Crystal record: V2Ru2Pt3Au (Fmmm)

This crystal was derived from VRuPt2 (P4/mmm) by replacing 25% of the Pt by Au in an ordered pattern.

How was it computed?
The DFT code relaxed the cell in r2SCAN, with the DFT code's soft PAW datasets, plane waves to 500 eV, Gaussian smearing of 0.1 eV. A copy was also relaxed with PBEsol and the machine-learned potential SevenNet-l3i5.

Computing times, on virtual CPUs of a shared Intel Xeon server
Method | k-points | One run
r2SCAN | 9×9×9 | 3.8 min on 4 CPUs
PBEsol | 9×9×9 | 3.6 min on 2 CPUs
r2SCAN (second run) | 9×9×9 | 4.5 min on 2 CPUs
SevenNet-l3i5 | n/a | 1.1 s on 1 CPU
PBEsol+DMFT (w2dynamics) | 8×8×8 | not given
One run is the wall time to compute the 8-atom cell from scratch, at fixed geometry with those k-points, plus any analysis of its bands, orbitals and charges, which differs between methods. DMFT's k-points and times are for primitive cells, which can have fewer atoms, and one run covers its bands and all the iterations of its loop.

A machine-learned potential finds that this structure, once disturbed, distorts and gains at least 14 meV per atom. r2SCAN tends to overstate a metal's moments. The spins were started parallel, and another order may lie lower.

Where are the atoms?
The crystal is orthorhombic (Fmmm). Its primitive cell in JSON:
{"lattice_angstrom": [[-3.806, 3.8415, 0.0], [-3.806, -3.8415, 0.0], [3.806, 0.0, 3.9835]], "species": ["V", "V", "Ru", "Ru", "Au", "Pt", "Pt", "Pt"], "fractional": [[0.0, 0.0, 0.0], [0.5, 0.5, 0.0], [0.0, 0.5, 0.0], [0.5, 0.0, 0.0], [0.5, 0.0, 0.5], [0.0, 0.5, 0.5], [0.0, 0.0, 0.5], [0.5, 0.5, 0.5]]}

What does the calculation predict?
Property | Method and value
Formation energy (eV/atom) | PBEsol gives −0.245, SevenNet-l3i5 gives −0.240
Spin moment per atom (μB) | PBEsol gives 0.09
Volume per atom (Å³) | PBEsol gives 14.19, SevenNet-l3i5 gives 14.76
Bulk modulus (GPa) | PBEsol gives 276, SevenNet-l3i5 gives 246

Dynamical mean-field theory (PBEsol+DMFT in w2dynamics; U = 4.7 eV and J = 0.62 eV on Ru d; U = 4.9 eV and J = 0.64 eV on V d) describes the paramagnet at 600 K. Such results depend on U and J. The paramagnet is a Fermi liquid. It has a mass enhancement of 1.4 and no large unscreened d moment.

What is known of its stability?
At 0 K, r2SCAN finds no imaginary vibration at the zone centre, though PBEsol finds it unstable, with imaginary vibration at the zone centre (down to 51i cm⁻¹).